Relaxed structures: In2Ga2AsSb3

The amount of Sn in In2Ga2AsSb3 was varied, by putting it in place of one Ga atom (next to 4 Sb) in cells of 32 and 16 atoms. In each cell the atoms and the lattice relaxed.

In2Ga2AsSb3 (Amm2), relaxed in SOGGA (VASP):
{"group": "Amm2", "cell": {"a": 4.36, "b": 8.758, "c": 12.404}, "sites": [["As", "2b", 0.5, 0, 0.6152], ["Ga", "2a", 0, 0, 0.0001], ["Ga", "2a", 0, 0, 0.5077], ["In", "4e", 0.5, 0.2391, 0.7453], ["Sb", "2b", 0.5, 0, 0.1181], ["Sb", "4d", 0, 0.2499, 0.3842]]}

In2Ga2AsSb3 (Amm2), relaxed in r2SCAN+D3(BJ)-ATM (our DFT code):
{"group": "Amm2", "cell": {"a": 4.374, "b": 8.785, "c": 12.471}, "sites": [["As", "2b", 0.5, 0, 0.6154], ["Ga", "2a", 0, 0, 0.0001], ["Ga", "2a", 0, 0, 0.5075], ["In", "4e", 0.5, 0.2392, 0.7453], ["Sb", "2b", 0.5, 0, 0.1179], ["Sb", "4d", 0, 0.2498, 0.8843]]}

In2Ga2AsSb3 (Amm2), relaxed in SCAN+rVV10 (VASP):
{"group": "Amm2", "cell": {"a": 4.361, "b": 8.764, "c": 12.448}, "sites": [["As", "2b", 0.5, 0, 0.6159], ["Ga", "2a", 0, 0, 0.5081], ["Ga", "2a", 0, 0, 0.9989], ["In", "4e", 0.5, 0.2386, 0.7458], ["Sb", "2b", 0.5, 0, 0.118], ["Sb", "4d", 0, 0.2498, 0.3838]]}

In2Ga2AsSb3 (Amm2), relaxed in HSE06 (our DFT code):
{"group": "Amm2", "cell": {"a": 4.399, "b": 8.823, "c": 12.523}, "sites": [["As", "2b", 0.5, 0, 0.616], ["Ga", "2a", 0, 0, 0], ["Ga", "2a", 0, 0, 0.5075], ["In", "4e", 0.5, 0.2397, 0.7455], ["Sb", "2b", 0.5, 0, 0.118], ["Sb", "4d", 0, 0.2497, 0.8837]]}

In2Ga2AsSb3 (Amm2), relaxed in LDA (CP2K):
{"group": "Amm2", "cell": {"a": 4.343, "b": 8.715, "c": 12.352}, "sites": [["As", "2b", 0.5, 0, 0.6154], ["Ga", "2a", 0, 0, 0.0003], ["Ga", "2a", 0, 0, 0.5071], ["In", "4e", 0.5, 0.2395, 0.7455], ["Sb", "2b", 0.5, 0, 0.1181], ["Sb", "4d", 0, 0.2497, 0.884]]}

Sn substituting for Ga (next to 4 Sb) in In2Ga2AsSb3 (Amm2), 12.5% Sn, relaxed in r2SCAN (our DFT code):
{"group": "Imm2", "cell": {"a": 8.883, "b": 17.754, "c": 12.569}, "sites": [["As", "4d", 0, 0.1249, 0.3856], ["As", "4d", 0, 0.3744, 0.3847], ["Ga", "2a", 0, 0, 0.4908], ["Ga", "2b", 0, 0.5, 0.001], ["Ga", "2b", 0, 0.5, 0.4862], ["Ga", "4d", 0, 0.2496, 0.4908], ["Ga", "4d", 0, 0.2516, 0.0026], ["In", "8e", 0.2338, 0.375, 0.2517], ["In", "8e", 0.2387, 0.1274, 0.2574], ["Sb", "4c", 0.2354, 0.5, 0.6236], ["Sb", "4c", 0.2493, 0, 0.6155], ["Sb", "4d", 0, 0.1319, 0.8745], ["Sb", "4d", 0, 0.3753, 0.8838], ["Sb", "8e", 0.2491, 0.2505, 0.6157], ["Sn", "2a", 0, 0, 0.0004]]}

Sn substituting for Ga (next to 4 Sb) in In2Ga2AsSb3 (Amm2), 12.5% Sn, relaxed in PBEsol (our DFT code):
{"group": "Imm2", "cell": {"a": 8.859, "b": 17.652, "c": 12.499}, "sites": [["As", "4d", 0, 0.125, 0.3854], ["As", "4d", 0, 0.3744, 0.3849], ["Ga", "2a", 0, 0, 0.4909], ["Ga", "2b", 0, 0.5, 0.001], ["Ga", "2b", 0, 0.5, 0.4864], ["Ga", "4d", 0, 0.2496, 0.4911], ["Ga", "4d", 0, 0.2516, 0.0027], ["In", "8e", 0.2338, 0.3752, 0.252], ["In", "8e", 0.2389, 0.1275, 0.2574], ["Sb", "4c", 0.2345, 0.5, 0.6238], ["Sb", "4c", 0.2492, 0, 0.6152], ["Sb", "4d", 0, 0.1321, 0.874], ["Sb", "4d", 0, 0.3753, 0.8834], ["Sb", "8e", 0.2489, 0.2503, 0.6156], ["Sn", "2a", 0, 0, 0.0007]]}

Sn substituting for Ga (next to 4 Sb) in In2Ga2AsSb3 (Amm2), 12.5% Sn, relaxed in SOGGA (VASP):
{"group": "Imm2", "cell": {"a": 8.821, "b": 17.597, "c": 12.444}, "sites": [["As", "4d", 0, 0.1249, 0.3857], ["As", "4d", 0, 0.3743, 0.3855], ["Ga", "2a", 0, 0, 0.4907], ["Ga", "2b", 0, 0.5, 0.0008], ["Ga", "2b", 0, 0.5, 0.4859], ["Ga", "4d", 0, 0.2494, 0.4909], ["Ga", "4d", 0, 0.2516, 0.0026], ["In", "8e", 0.2334, 0.3752, 0.2521], ["In", "8e", 0.2386, 0.1276, 0.2574], ["Sb", "4c", 0.2339, 0.5, 0.6239], ["Sb", "4c", 0.249, 0, 0.6151], ["Sb", "4d", 0, 0.1321, 0.8738], ["Sb", "4d", 0, 0.3753, 0.8834], ["Sb", "8e", 0.2486, 0.2502, 0.6155], ["Sn", "2a", 0, 0, 0.0008]]}

Sn substituting for Ga (next to 4 Sb) in In2Ga2AsSb3 (Amm2), 12.5% Sn, relaxed in r2SCAN+D3(BJ)-ATM (our DFT code):
{"group": "Imm2", "cell": {"a": 8.845, "b": 17.677, "c": 12.512}, "sites": [["As", "4d", 0, 0.1248, 0.3858], ["As", "4d", 0, 0.3744, 0.385], ["Ga", "2a", 0, 0, 0.4908], ["Ga", "2b", 0, 0.5, 0.0009], ["Ga", "2b", 0, 0.5, 0.486], ["Ga", "4d", 0, 0.2496, 0.4908], ["Ga", "4d", 0, 0.2516, 0.0025], ["In", "8e", 0.2336, 0.375, 0.2517], ["In", "8e", 0.2386, 0.1274, 0.2575], ["Sb", "4c", 0.235, 0.5, 0.6236], ["Sb", "4c", 0.2492, 0, 0.6154], ["Sb", "4d", 0, 0.132, 0.8743], ["Sb", "4d", 0, 0.3752, 0.8838], ["Sb", "8e", 0.249, 0.2505, 0.6157], ["Sn", "2a", 0, 0, 0.0004]]}

Sn substituting for Ga (next to 4 Sb) in In2Ga2AsSb3 (Amm2), 12.5% Sn, relaxed in HSE06 (our DFT code):
{"group": "Imm2", "cell": {"a": 8.863, "b": 17.78, "c": 12.573}, "sites": [["As", "4d", 0, 0.1248, 0.3856], ["As", "4d", 0, 0.3743, 0.3844], ["Ga", "2a", 0, 0, 0.4903], ["Ga", "2b", 0, 0.5, 0.001], ["Ga", "2b", 0, 0.5, 0.4851], ["Ga", "4d", 0, 0.2496, 0.4901], ["Ga", "4d", 0, 0.2516, 0.0028], ["In", "8e", 0.2341, 0.3751, 0.2515], ["In", "8e", 0.2386, 0.1273, 0.2571], ["Sb", "4c", 0.2359, 0.5, 0.6238], ["Sb", "4c", 0.249, 0, 0.616], ["Sb", "4d", 0, 0.1314, 0.8751], ["Sb", "4d", 0, 0.3752, 0.8836], ["Sb", "8e", 0.2487, 0.2504, 0.6164], ["Sn", "2a", 0, 0, 0.0006]]}

Sn substituting for Ga (next to 4 Sb) in In2Ga2AsSb3 (Amm2), 12.5% Sn, relaxed in LDA (CP2K):
{"group": "Imm2", "cell": {"a": 8.775, "b": 17.521, "c": 12.395}, "sites": [["As", "4d", 0, 0.1249, 0.3856], ["As", "4d", 0, 0.3743, 0.3851], ["Ga", "2a", 0, 0, 0.4913], ["Ga", "2b", 0, 0.5, 0.0008], ["Ga", "2b", 0, 0.5, 0.4866], ["Ga", "4d", 0, 0.2495, 0.4914], ["Ga", "4d", 0, 0.2517, 0.0025], ["In", "8e", 0.2342, 0.3753, 0.2519], ["In", "8e", 0.2388, 0.1274, 0.257], ["Sb", "4c", 0.2359, 0.5, 0.6234], ["Sb", "4c", 0.2494, 0, 0.6154], ["Sb", "4d", 0, 0.1316, 0.8746], ["Sb", "4d", 0, 0.3753, 0.8831], ["Sb", "8e", 0.249, 0.2502, 0.6158], ["Sn", "2a", 0, 0, 0.0004]]}

Sn substituting for Ga (next to 4 Sb) in In2Ga2AsSb3 (Amm2), 25% Sn, relaxed in r2SCAN (our DFT code):
16
Lattice="-8.9809 0 0 4.4905 -4.4621 6.3067 4.4905 4.4621 6.3067" pbc="T T T"
Sn 0 0 0.003
Sb -6.613 0 1.561
Sb -2.368 0 1.561
Sb 0 -2.21 4.839
Sb -4.49 -2.107 4.761
Sb -4.49 2.107 4.761
Sb 0 2.21 4.839
Ga 0 0 6.447
Ga 4.49 0 6.49
As -2.237 0 7.741
As 2.237 0 7.741
In -2.276 -2.085 9.403
In 2.276 -2.085 9.403
In -2.276 2.085 9.403
In 2.276 2.085 9.403
Ga 4.49 0 12.552

Sn substituting for Ga (next to 4 Sb) in In2Ga2AsSb3 (Amm2), 25% Sn, relaxed in PBEsol (our DFT code):
16
Lattice="-8.9154 0 0 4.4577 -4.4485 6.2778 4.4577 4.4485 6.2778" pbc="T T T"
Sn 0 0 0.005
Sb -6.561 0 1.564
Sb -2.355 0 1.564
Sb -4.458 -2.097 4.739
Sb -4.458 2.097 4.739
Sb 0 -2.202 4.821
Sb 0 2.202 4.821
Ga 0 0 6.407
Ga 4.458 0 6.455
As -2.221 0 7.703
As 2.221 0 7.703
In -2.262 -2.077 9.358
In 2.262 -2.077 9.358
In -2.262 2.077 9.358
In 2.262 2.077 9.358
Ga 4.458 0 12.493

Sn substituting for Ga (next to 4 Sb) in In2Ga2AsSb3 (Amm2), 25% Sn, relaxed in SOGGA (VASP):
16
Lattice="-8.888 0 0 4.444 -4.43 6.2468 4.444 4.43 6.2468" pbc="T T T"
Sn 0 0 0.006
Sb -6.537 0 1.557
Sb -2.351 0 1.557
Sb -4.444 -2.083 4.714
Sb -4.444 2.083 4.714
Sb 0 -2.189 4.798
Sb 0 2.189 4.798
Ga 0 0 6.381
Ga 4.444 0 6.428
As -2.213 0 7.659
As 2.213 0 7.659
In -2.255 -2.066 9.312
In 2.255 -2.066 9.312
In -2.255 2.066 9.312
In 2.255 2.066 9.312
Ga 4.444 0 12.429

Sn substituting for Ga (next to 4 Sb) in In2Ga2AsSb3 (Amm2), 25% Sn, relaxed in r2SCAN+D3(BJ)-ATM (our DFT code):
16
Lattice="-8.9444 0 0 4.4722 -4.4424 6.2755 4.4722 4.4424 6.2755" pbc="T T T"
Sn 0 0 0.006
Sb -6.584 0 1.555
Sb -2.36 0 1.555
Sb -4.472 -2.095 4.737
Sb -4.472 2.095 4.737
Sb 0 -2.198 4.815
Sb 0 2.198 4.815
Ga 0 0 6.415
Ga 4.472 0 6.459
As -2.228 0 7.698
As 2.228 0 7.698
In -2.267 -2.074 9.357
In 2.267 -2.074 9.357
In -2.267 2.074 9.357
In 2.267 2.074 9.357
Ga 4.472 0 12.49

Sn substituting for Ga (next to 4 Sb) in In2Ga2AsSb3 (Amm2), 25% Sn, relaxed in HSE06 (our DFT code):
16
Lattice="-8.9791 0 0 4.4895 -4.4626 6.3084 4.4895 4.4626 6.3084" pbc="T T T"
Sb -6.62 0 1.559
Sb -2.359 0 1.559
Sb 0 -2.212 4.835
Sb -4.49 -2.111 4.759
Sb -4.49 2.111 4.759
Sb 0 2.212 4.835
Ga 0 0 6.448
Ga 4.49 0 6.491
As -2.237 0 7.752
As 2.237 0 7.752
In -2.275 -2.09 9.407
In 2.275 -2.09 9.407
In -2.275 2.09 9.407
In 2.275 2.09 9.407
Sn 0 0 12.614
Ga 4.49 0 12.556

Sn substituting for Ga (next to 4 Sb) in In2Ga2AsSb3 (Amm2), 25% Sn, relaxed in LDA (CP2K):
16
Lattice="-8.8435 0 0 4.4218 -4.4081 6.2234 4.4218 4.4081 6.2234" pbc="T T T"
Sn 0 0 0.006
Sb -6.516 0 1.547
Sb -2.327 0 1.547
Sb -4.422 -2.088 4.701
Sb -4.422 2.088 4.701
Sb 0 -2.184 4.779
Sb 0 2.184 4.779
Ga 0 0 6.346
Ga 4.422 0 6.393
As -2.202 0 7.634
As 2.202 0 7.634
In -2.244 -2.06 9.28
In 2.244 -2.06 9.28
In -2.244 2.06 9.28
In 2.244 2.06 9.28
Ga 4.422 0 12.389
